Crystal record: Sn2Ge4Si3C3 (Cm)

Sn2Ge4Si3C3 was derived from Ge2SiC (P3m1; itself made from Si by substitution) by replacing 33.3% of the Ge by Sn in an ordered pattern.

How was it computed?
We optimised the atoms and lattice with plane-wave r2SCAN, keeping the symmetry. For comparison we relaxed it with the hybrid HSE06 and PBEsol.

Computing times, on virtual CPUs of a shared Intel Xeon server
Method | k-points | One run
r2SCAN | 5×6×6 | 3.5 min on 2 CPUs
PBEsol | 5×6×6 | 4.3 min on 1 CPU
r2SCAN (second run) | 5×6×6 | 2.9 min on 1 CPU
HSE06 | 5×6×6 | 3.6 min on 8 CPUs
One run is the wall time to compute the 12-atom cell from scratch, at fixed geometry with those k-points, plus any analysis of its bands, orbitals and charges, which differs between methods.

The formation energy's elemental references include diamond-cubic C. The hardness isn't simulated, but is estimated as 0.151 times the shear modulus, by Teter's empirical rule. In tests on known covalent crystals, that was typically within 20% of the measured hardness, and at times 50% off. It leaves out the hardening of real samples by alloying, dopants and other defects. HSE06 tends to make a metal's bands too wide and its moments too large, so a GGA is often nearer to measurement.

What does the calculation predict?
Formation energy (eV/atom): r2SCAN gives 0.593, HSE06 gives 0.635, PBEsol gives 0.588
Volume per atom (Å³): r2SCAN gives 17.99, HSE06 gives 17.86, PBEsol gives 17.76
Bulk modulus (GPa): PBEsol gives 94
Vickers hardness estimate (GPa): PBEsol gives 7.2

It has no band gap in r2SCAN. It has none in HSE06 either.

What is known of its stability?
At 0 K, r2SCAN finds no imaginary vibration at the zone centre. In r2SCAN it is unstable against its elements.

Where are the atoms?
The crystal is monoclinic (Cm). Its primitive cell in extended XYZ format, in Å:
12
Lattice="0.0004 0.0002 6.1753 0.0008 6.3534 0.0002 -5.5035 -3.1774 -0.0005" pbc="T T T"
C -5.355 -0.974 2.778
C -3.796 2.203 2.635
C -1.823 5.141 2.635
Si -3.549 4.152 5.699
Si -1.971 0.979 5.906
Si -0.012 4.38 5.699
Sn -5.463 -1.037 0.569
Sn -1.84 1.055 3.32
Ge -3.729 2.143 0.623
Ge -1.842 5.229 0.623
Ge -3.64 4.23 3.282
Ge -5.494 1.085 3.282